Crystal record: YTaBi2O8 (Immm)

YTaBi2O8 was modelled from YTaBi2O8 (Cmmm) by rearranging the Y and Bi atoms into a pattern of space group Immm.

How was it computed?
We optimised the atoms and lattice with plane-wave r2SCAN in our DFT code, keeping the symmetry. We then ran the hybrid HSE06 (our DFT code) on the result. For comparison we relaxed it with PBEsol (our DFT code).

Computing times, on virtual CPUs of a shared AMD EPYC server
Method | k-points | One run
r2SCAN (our DFT code) | 5×5×5 | 75 s on 2 CPUs
r2SCAN (GPAW) | 5×5×5 | not given
PBEsol (our DFT code) | 5×5×5 | 91 s on 1 CPU
OFR2 (VASP) | 5×5×5 | not given
r2SCAN (our DFT code, second run) | 5×5×5 | 48 s on 2 CPUs
HSE06 (our DFT code) | 5×5×5 | 64 s on 12 CPUs
One run is the wall time to compute the 24-atom cell from scratch, at fixed geometry with those k-points, plus any analysis of its bands, orbitals and charges, which differs between methods.

Spin-orbit coupling is left out of the properties listed below, though the crystal holds Bi.

Where are the atoms?
data_YTaBi2O8
_symmetry_space_group_name_H-M 'Immm'
_symmetry_Int_Tables_number 71
_cell_length_a 7.029
_cell_length_b 7.155
_cell_length_c 13.609
_cell_angle_alpha 90
_cell_angle_beta 90
_cell_angle_gamma 90
loop_
_atom_site_label
_atom_site_fract_x
_atom_site_fract_y
_atom_site_fract_z
O1 0.2029 0.5 0
O2 0.3204 0 0
O3 0.2837 0 0.2507
O4 0 0.1872 0.1458
O5 0 0.1817 0.3713
Bi1 0 0 0
Bi2 0 0 0.5
Ta1 0 0 0.2447
Y1 0 0.5 0.1269
Bi3 0.5 0 0.1298

What does the calculation predict?
Property | r2SCAN | HSE06 | PBEsol
Band gap (eV) | 0.00 | 0.16 | 0.00
Formation energy (eV/atom) | −2.225 | n/a | −2.110
Volume per atom (Å³) | 14.26 | n/a | 14.19
Bulk modulus (GPa) | n/a | n/a | 151
Shear modulus (GPa) | n/a | n/a | 61

It has no band gap in r2SCAN.

What is known of its stability?
At 0 K, PBEsol finds it unstable, with imaginary vibration at the zone centre (down to 183i cm⁻¹). In r2SCAN another ordering, of space group Cmm2, lies 15 meV/atom lower.